Hf3In5 (Cmmm)

Hf3In5 was derived from Sc3In5 (Cmmm) by replacing Sc by Lu, then replacing Lu by Hf.

We optimised the atoms and lattice with plane-wave r2SCAN in our DFT code, keeping the symmetry. For comparison we relaxed it with the hybrid HSE06 (our DFT code), PBEsol (our DFT code) and the hybrid HSE12+SOC (our DFT code).

Computing times, on virtual CPUs of a shared AMD EPYC server
Method | k-points | One run
r2SCAN (our DFT code) | 6×6×8 | 70 s on 1 CPU
r2SCAN (VASP) | 6×6×8 | not given
PBEsol (our DFT code) | 6×6×8 | 61 s on 1 CPU
r2SCAN+SOC (our DFT code) | 6×6×8 | 82 s on 4 CPUs
OFR2 (VASP) | 6×6×8 | not given
HSE06 (our DFT code) | 5×5×7 | 57 s on 6 CPUs
HSE12+SOC (our DFT code) | 5×5×7 | 4.1 min on 16 CPUs
One run is the wall time to compute the 8-atom cell from scratch, at fixed geometry with those k-points, plus any analysis of its bands, orbitals and charges, which differs between methods.

HSE06 tends to make a metal's bands too wide and its moments too large, so a GGA is often nearer to measurement. HSE12+SOC tends to make a metal's bands too wide and its moments too large, so a GGA is often nearer to measurement. HSE12 is a refit of the screened hybrid HSE06, with more exact exchange. The density of states is a broadened average over interpolated bands, and can be 20% or more from the value at the Fermi level itself.

Orthorhombic, Cmmm (No. 65), with a = 8.788 Å, b = 9.203 Å, c = 4.292 Å
Hf 2a (0, 0, 0), 4h (0.258, 0, 1/2)
In 2b (0, 1/2, 0), 4e (1/4, 1/4, 0), 4j (0, 0.237, 1/2)

Property | Method and value
Formation energy (eV/atom) | r2SCAN gives −0.202, HSE06 gives −0.182, PBEsol gives −0.179
Volume per atom (Å³) | r2SCAN gives 21.69, HSE06 gives 21.83, PBEsol gives 21.18, HSE12+SOC gives 21.69
Bulk modulus (GPa) | PBEsol gives 97
Density of states within 0.4 eV of E_F (states/eV per atom) | r2SCAN gives 0.48, HSE06 gives 0.43, PBEsol gives 0.53, HSE12+SOC gives 0.39
Shear modulus (GPa) | PBEsol gives 50
Debye temperature from elasticity (K) | PBEsol gives 258

It has no band gap in r2SCAN, and the states at the Fermi level are mainly Hf d. It has none in HSE06 or HSE12+SOC either.

At 0 K, PBEsol finds no imaginary vibration at the zone centre.